Computed properties of NbAuMg (P63/mmc)

NbAuMg was derived from NbAuAl (P63/mmc) by replacing Al by Mg.

Method
The geometry is from r2SCAN (our DFT code, 500 eV cutoff) under symmetry constraints. Values from the hybrid HISS (our DFT code) and PBEsol (our DFT code) follow a separate relaxation.

Computing times, on virtual CPUs of a shared AMD EPYC server
Method | k-points | One run
r2SCAN (our DFT code) | 11×11×7 | 41 s on 1 CPU
PBEsol (our DFT code) | 11×11×7 | 22 s on 1 CPU
MS1 (VASP) | 11×11×7 | not given
SCAN (VASP) | 11×11×7 | not given
HISS (our DFT code) | 9×9×6 | 46 s on 6 CPUs
PBEsol+DMFT (w2dynamics) | 12×12×10 | not given
One run is the wall time to compute the 6-atom cell from scratch, at fixed geometry with those k-points, plus any analysis of its bands, orbitals and charges, which differs between methods. DMFT's k-points and times are for primitive cells, which can have fewer atoms, and one run covers its bands and all the iterations of its loop.

HISS tends to make a metal's bands too wide and its moments too large, so a GGA is often nearer to measurement. HISS is a doubly range-separated hybrid on PBE, with exact exchange only at middle range. The density of states is a broadened average over interpolated bands, and can be 20% or more from the value at the Fermi level itself.

Structure
data_NbAuMg
_symmetry_space_group_name_H-M 'P63/mmc'
_symmetry_Int_Tables_number 194
_cell_length_a 4.726
_cell_length_b 4.726
_cell_length_c 5.431
_cell_angle_alpha 90
_cell_angle_beta 90
_cell_angle_gamma 120
loop_
_atom_site_label
_atom_site_fract_x
_atom_site_fract_y
_atom_site_fract_z
Mg1 0.6667 0.3333 0.25
Nb1 0 0 0
Au1 0.3333 0.6667 0.25

Properties
Property | Method and value
Formation energy (eV/atom) | r2SCAN gives −0.111, PBEsol gives −0.106
Volume per atom (Å³) | r2SCAN gives 17.50, HISS gives 17.41, PBEsol gives 17.18
Bulk modulus (GPa) | r2SCAN gives 128, PBEsol gives 131
Density of states at E_F (states/eV per atom) | r2SCAN gives 0.77, HISS gives 0.43, PBEsol gives 0.83
Shear modulus (GPa) | r2SCAN gives 31, PBEsol gives 39
Debye temperature from elasticity (K) | r2SCAN gives 229, PBEsol gives 254

It has no band gap in r2SCAN, and the states at the Fermi level are mainly Nb d. It has none in HISS either. SCAN in the program VASP disagrees on the formation energy, giving −0.285 eV/atom. Dynamical mean-field theory (PBEsol+DMFT in w2dynamics; U = 3 eV and J = 0.48 eV on Nb d) describes the paramagnet at 600 K. Such results depend on U and J. The paramagnet is a Fermi liquid. It has a mass enhancement of 1.2 and no large unscreened d moment.

Stability
At 0 K, PBEsol finds it unstable, with imaginary vibration at the zone centre (down to 81i cm⁻¹).